Crystal record: TaHf2NbC4 (Pmmm)

TaHf2NbC4 was modelled from TiHf2NbSi4 (Pmm2; itself made from TiSi by substitution) by replacing Ti by Ta, then replacing Si by C.

How was it computed?
The geometry is from PBEsol (420 eV cutoff) under symmetry constraints. Values from the machine-learned potential PET-OMat-S and r2SCAN follow a separate relaxation.

Computing times, on virtual CPUs of a shared Intel Xeon (Granite Rapids) server
Method | k-points | One run
PBEsol | 11×5×9 | 69 s on 1 CPU
r2SCAN | 11×5×9 | 1.8 min on 1 CPU
PET-OMat-S | n/a | under 1 s on 1 CPU
One run is the wall time to compute the 8-atom cell from scratch, at fixed geometry with those k-points, plus any analysis of its bands, orbitals and charges, which differs between methods.

The cell's proportions changed by 33% as it relaxed. A machine-learned potential finds that this structure, once disturbed, distorts and gains at least 920 meV per atom. The density of states is a broadened average over interpolated bands, and can be 20% or more from the value at the Fermi level itself. The formation energy's elemental references include diamond-cubic C.

Where are the atoms?
The crystal is orthorhombic (Pmmm). Its primitive cell in extended XYZ format, in Å:
8
Lattice="3.2335 0 0 0 6.1128 0 0 0 4.9745" pbc="T T T"
C 0 4.543 2.74
C 0 1.57 2.74
C 1.617 1.559 0.252
C 1.617 4.554 0.252
Ta 1.617 3.056 2.74
Nb 0 3.056 0.252
Hf 1.617 0 2.74
Hf 0 0 0.252

What is known of its stability?
At 0 K, PBEsol finds it unstable, with imaginary vibration at the zone centre (down to 313i cm⁻¹). In PBEsol it is unstable against its elements.

What does the calculation predict?
Formation energy (eV/atom): PBEsol gives 0.093, PET-OMat-S gives 0.095, r2SCAN gives 0.021
Volume per atom (Å³): PBEsol gives 12.29, PET-OMat-S gives 12.75, r2SCAN gives 12.83
Density of states at E_F (states/eV per atom): PBEsol gives 0.40, r2SCAN gives 0.39
Highest phonon at Γ (cm⁻¹): PBEsol gives 691, PET-OMat-S gives 685

It has no band gap in PBEsol.